Relaxed structures: AlRh

In AlRh, one Al atom in 16 was replaced by Mn, Cu or Zn. All runs used one cell of 32 atoms, in which the atoms and the lattice relaxed.

AlRh (Pm-3m), relaxed in MS2 (GPAW):
{"group": "Pm-3m", "cell": {"a": 2.984}, "sites": [["Al", "1a", 0, 0, 0], ["Rh", "1b", 0.5, 0.5, 0.5]]}

Mn substituting for Al in AlRh (Pm-3m), 1 in 16, spin-polarized, relaxed in PBE (Quantum ESPRESSO):
{"group": "Fm-3m", "cell": {"a": 12.02}, "sites": [["Al", "4b", 0, 0, 0.5], ["Al", "8c", 0.25, 0.25, 0.25], ["Al", "24d", 0, 0.25, 0.25], ["Al", "24e", 0, 0, 0.2482], ["Mn", "4a", 0, 0, 0], ["Rh", "32f", 0.1246, 0.1246, 0.3754], ["Rh", "32f", 0.1265, 0.1265, 0.1265]]}

Cu substituting for Al in AlRh (Pm-3m), 1 in 16, relaxed in PBE (Quantum ESPRESSO):
{"group": "Fm-3m", "cell": {"a": 11.997}, "sites": [["Al", "4b", 0, 0, 0.5], ["Al", "8c", 0.25, 0.25, 0.25], ["Al", "24d", 0, 0.25, 0.25], ["Al", "24e", 0, 0, 0.2467], ["Cu", "4a", 0, 0, 0], ["Rh", "32f", 0.1244, 0.1244, 0.3756], ["Rh", "32f", 0.1265, 0.1265, 0.1265]]}

Zn substituting for Al in AlRh (Pm-3m), 1 in 16, relaxed in PBE (Quantum ESPRESSO):
{"group": "Fm-3m", "cell": {"a": 12.009}, "sites": [["Al", "4b", 0, 0, 0.5], ["Al", "8c", 0.25, 0.25, 0.25], ["Al", "24d", 0, 0.25, 0.25], ["Al", "24e", 0, 0, 0.2488], ["Rh", "32f", 0.1246, 0.1246, 0.3754], ["Rh", "32f", 0.1262, 0.1262, 0.1262], ["Zn", "4a", 0, 0, 0]]}

Zn substituting for Al in AlRh (Pm-3m), 1 in 16, relaxed in MS2 (GPAW):
{"group": "Fm-3m", "cell": {"a": 11.932}, "sites": [["Al", "4b", 0, 0, 0.5], ["Al", "8c", 0.25, 0.25, 0.25], ["Al", "24d", 0, 0.25, 0.25], ["Al", "24e", 0, 0, 0.2486], ["Rh", "32f", 0.1246, 0.1246, 0.3754], ["Rh", "32f", 0.126, 0.126, 0.126], ["Zn", "4a", 0, 0, 0]]}
